Monoclinic Mg6Cd2Zn4Te3Se9 from first principles

Mg6Cd2Zn4Te3Se9 was modelled from Mg3CdZn2S6 (R3m; itself made from ZnS by substitution) by replacing 25% of the S by Te in an ordered pattern, then replacing S by Se.

How was it computed?
Structure relaxed by PBEsol in the program VASP. Also run on that structure: the hybrid HSE06 (VASP).

Computing times, on virtual CPUs of a shared Intel Xeon server
Method | k-points | One run
PBEsol (VASP) | 5×3×1 | 6.3 min on 2 CPUs
r2SCAN (VASP) | 5×3×1 | 11 min on 2 CPUs
PBE0 (VASP) | 3×2×1 | 2.5 min on 16 CPUs
HSE06 (VASP) | 3×2×1 | 2.8 min on 16 CPUs
One run is the wall time to compute the 24-atom cell from scratch, at fixed geometry with those k-points, plus any analysis of its bands, orbitals and charges, which differs between methods.

Spin-orbit coupling is left out of the properties listed below, though the crystal holds Te. Optical values are for the mean permittivity over polarisations, from direct transitions, broadened by 0.1 eV or more, and lack excitons, local fields and phonons. They have a k-mesh of their own (8×4×2), which can leave them a few per cent off. For HSE06 they come from the transitions of PBEsol, all moved by the difference between the direct gaps, which can jump by a few tenths of an eV where that gap changes its k-point or its bands. The onset of absorption is not the band gap. In tests on known crystals, it was typically 23% too low in PBEsol and 8% too low in r2SCAN, but 9% too high with the hybrid HSE06.

Where are the atoms?
The crystal is monoclinic (Pm). Its primitive cell in POSCAR format:
Mg6Cd2Zn4Te3Se9
1.0
-2.1137 -3.661 0
-6.3209 3.6494 -0.0065
2.0911 -1.2073 -20.8243
Mg Se Te Zn Cd
6 9 3 4 2
Direct
0.5 0.0736 0.6669
0 0.5405 0.671
0.5 0.8861 0.1611
0 0.3866 0.1697
0 0.7656 0.3426
0.5 0.2955 0.3415
0.5 0.0985 0.7911
0 0.6013 0.7944
0 0.0414 0.1238
0.5 0.538 0.1286
0 0.4286 0.2948
0 0.2062 0.6204
0.5 0.815 0.9474
0 0.8231 0.4657
0.5 0.3217 0.4656
0.5 0.9334 0.2928
0.5 0.7093 0.6224
0 0.3161 0.948
0 0.1689 0.5013
0.5 0.6656 0.4981
0 0.2764 0.8237
0.5 0.7773 0.8289
0 0.9864 0.9976
0.5 0.5117 0.0029

What does the calculation predict?
Property | Method and value
Band gap (eV) | PBEsol gives 0.49, HSE06 gives 1.54
Formation energy (eV/atom) | PBEsol gives −0.794
Volume per atom (Å³) | PBEsol gives 26.77
Onset of strong absorption (10 per μm), in eV | PBEsol gives 2.72, HSE06 gives 3.51

In PBEsol the gap is direct; the valence edge is mainly Te p; the conduction edge is mainly Zn s and Se s. PBE0 typically makes a semiconductor's gap 0.5 eV too wide. The hybrid PBE0 in the program VASP disagrees on the band gap, giving 2.20 eV. mBEEF in the program VASP has no result, as its relaxation didn't settle in 14 steps.

What is known of its stability?
At 0 K, the machine-learned potential PET-OMat-S finds no imaginary vibration in a supercell of 48 atoms.